Relaxed structures: SrMgAg2In2

In SrMgAg2In2, every Sr atom was replaced by Ba or La. Each began in the structure of SrMgAg2In2, and the atoms and the lattice relaxed within its symmetry.

SrMgAg2In2 (P-3m1), relaxed in SG4 (VASP):
{"group": "P-3m1", "cell": {"a": 4.732, "c": 7.469}, "sites": [["Ag", "2d", "1/3", "2/3", 0.3246], ["In", "2d", "1/3", "2/3", 0.7145], ["Mg", "1b", 0, 0, 0.5], ["Sr", "1a", 0, 0, 0]]}

SrMgAg2In2 (P-3m1), relaxed in optB86b-vdW (VASP):
{"group": "P-3m1", "cell": {"a": 4.759, "c": 7.478}, "sites": [["Ag", "2d", "1/3", "2/3", 0.3259], ["In", "2d", "1/3", "2/3", 0.7201], ["Mg", "1b", 0, 0, 0.5], ["Sr", "1a", 0, 0, 0]]}

SrMgAg2In2 (P-3m1), relaxed in HISS (our DFT code):
{"group": "P-3m1", "cell": {"a": 4.785, "c": 7.639}, "sites": [["Ag", "2d", "1/3", "2/3", 0.3197], ["In", "2d", "1/3", "2/3", 0.7101], ["Mg", "1b", 0, 0, 0.5], ["Sr", "1a", 0, 0, 0]]}

BaMgAg2In2 (P-3m1), relaxed in SG4 (VASP):
{"group": "P-3m1", "cell": {"a": 4.735, "c": 7.95}, "sites": [["Ag", "2d", "1/3", "2/3", 0.3449], ["Ba", "1a", 0, 0, 0], ["In", "2d", "1/3", "2/3", 0.7071], ["Mg", "1b", 0, 0, 0.5]]}

BaMgAg2In2 (P-3m1), relaxed in optB86b-vdW (VASP):
{"group": "P-3m1", "cell": {"a": 4.76, "c": 7.988}, "sites": [["Ag", "2d", "1/3", "2/3", 0.3465], ["Ba", "1a", 0, 0, 0], ["In", "2d", "1/3", "2/3", 0.712], ["Mg", "1b", 0, 0, 0.5]]}

BaMgAg2In2 (P-3m1), relaxed in HSE06 (our DFT code):
{"group": "P-3m1", "cell": {"a": 4.806, "c": 8.106}, "sites": [["Ag", "2d", "1/3", "2/3", 0.3398], ["Ba", "1a", 0, 0, 0], ["In", "2d", "1/3", "2/3", 0.7029], ["Mg", "1b", 0, 0, 0.5]]}

BaMgAg2In2 (P-3m1), relaxed in HISS (our DFT code):
{"group": "P-3m1", "cell": {"a": 4.802, "c": 8.113}, "sites": [["Ag", "2d", "1/3", "2/3", 0.3393], ["Ba", "1a", 0, 0, 0], ["In", "2d", "1/3", "2/3", 0.7015], ["Mg", "1b", 0, 0, 0.5]]}

LaMgAg2In2 (P-3m1), relaxed in PBEsol (our DFT code):
{"group": "P-3m1", "cell": {"a": 4.71, "c": 7.177}, "sites": [["Ag", "2d", "1/3", "2/3", 0.315], ["In", "2d", "1/3", "2/3", 0.734], ["La", "1a", 0, 0, 0], ["Mg", "1b", 0, 0, 0.5]]}

LaMgAg2In2 (P-3m1), relaxed in SG4 (VASP):
{"group": "P-3m1", "cell": {"a": 4.722, "c": 7.128}, "sites": [["Ag", "2d", "1/3", "2/3", 0.3125], ["In", "2d", "1/3", "2/3", 0.7339], ["La", "1a", 0, 0, 0], ["Mg", "1b", 0, 0, 0.5]]}

LaMgAg2In2 (P-3m1), relaxed in optB86b-vdW (VASP):
{"group": "P-3m1", "cell": {"a": 4.748, "c": 7.194}, "sites": [["Ag", "2d", "1/3", "2/3", 0.3156], ["In", "2d", "1/3", "2/3", 0.7373], ["La", "1a", 0, 0, 0], ["Mg", "1b", 0, 0, 0.5]]}

LaMgAg2In2 (P-3m1), relaxed in r2SCAN+SOC (our DFT code):
{"group": "P-3m1", "cell": {"a": 4.714, "c": 7.43}, "sites": [["Ag", "2d", "1/3", "2/3", 0.327], ["In", "2d", "1/3", "2/3", 0.7312], ["La", "1a", 0, 0, 0], ["Mg", "1b", 0, 0, 0.5]]}

LaMgAg2In2 (P-3m1), relaxed in HSE06 (our DFT code):
{"group": "P-3m1", "cell": {"a": 4.743, "c": 7.422}, "sites": [["Ag", "2d", "1/3", "2/3", 0.3203], ["In", "2d", "1/3", "2/3", 0.7303], ["La", "1a", 0, 0, 0], ["Mg", "1b", 0, 0, 0.5]]}

LaMgAg2In2 (P-3m1), relaxed in HISS (our DFT code):
{"group": "P-3m1", "cell": {"a": 4.735, "c": 7.443}, "sites": [["Ag", "2d", "1/3", "2/3", 0.3213], ["In", "2d", "1/3", "2/3", 0.7285], ["La", "1a", 0, 0, 0], ["Mg", "1b", 0, 0, 0.5]]}

LaMgAg2In2 (P-3m1), held on the lattice of SrMgAg2In2, relaxed in r2SCAN (our DFT code):
{"group": "P-3m1", "cell": {"a": 4.757, "c": 7.615}, "sites": [["Ag", "2d", "1/3", "2/3", 0.3305], ["In", "2d", "1/3", "2/3", 0.7305], ["La", "1a", 0, 0, 0], ["Mg", "1b", 0, 0, 0.5]]}

LaMgAg2In2 (P-3m1), held on the lattice of SrMgAg2In2, relaxed in PBEsol (our DFT code):
{"group": "P-3m1", "cell": {"a": 4.724, "c": 7.47}, "sites": [["Ag", "2d", "1/3", "2/3", 0.3246], ["In", "2d", "1/3", "2/3", 0.7326], ["La", "1a", 0, 0, 0], ["Mg", "1b", 0, 0, 0.5]]}

LaMgAg2In2 (P-3m1), held on the lattice of SrMgAg2In2, relaxed in SG4 (VASP):
{"group": "P-3m1", "cell": {"a": 4.731, "c": 7.471}, "sites": [["Ag", "2d", "1/3", "2/3", 0.3241], ["In", "2d", "1/3", "2/3", 0.7317], ["La", "1a", 0, 0, 0], ["Mg", "1b", 0, 0, 0.5]]}

LaMgAg2In2 (P-3m1), held on the lattice of SrMgAg2In2, relaxed in optB86b-vdW (VASP):
{"group": "P-3m1", "cell": {"a": 4.759, "c": 7.478}, "sites": [["Ag", "2d", "1/3", "2/3", 0.3266], ["In", "2d", "1/3", "2/3", 0.7369], ["La", "1a", 0, 0, 0], ["Mg", "1b", 0, 0, 0.5]]}

LaMgAg2In2 (P-3m1), held on the lattice of SrMgAg2In2, relaxed in r2SCAN+SOC (our DFT code):
{"group": "P-3m1", "cell": {"a": 4.754, "c": 7.616}, "sites": [["Ag", "2d", "1/3", "2/3", 0.3301], ["In", "2d", "1/3", "2/3", 0.7301], ["La", "1a", 0, 0, 0], ["Mg", "1b", 0, 0, 0.5]]}

LaMgAg2In2 (P-3m1), held on the lattice of SrMgAg2In2, relaxed in HSE06 (our DFT code):
{"group": "P-3m1", "cell": {"a": 4.79, "c": 7.624}, "sites": [["Ag", "2d", "1/3", "2/3", 0.3218], ["In", "2d", "1/3", "2/3", 0.7284], ["La", "1a", 0, 0, 0], ["Mg", "1b", 0, 0, 0.5]]}

LaMgAg2In2 (P-3m1), held on the lattice of SrMgAg2In2, relaxed in HISS (our DFT code):
{"group": "P-3m1", "cell": {"a": 4.785, "c": 7.639}, "sites": [["Ag", "2d", "1/3", "2/3", 0.3231], ["In", "2d", "1/3", "2/3", 0.7271], ["La", "1a", 0, 0, 0], ["Mg", "1b", 0, 0, 0.5]]}
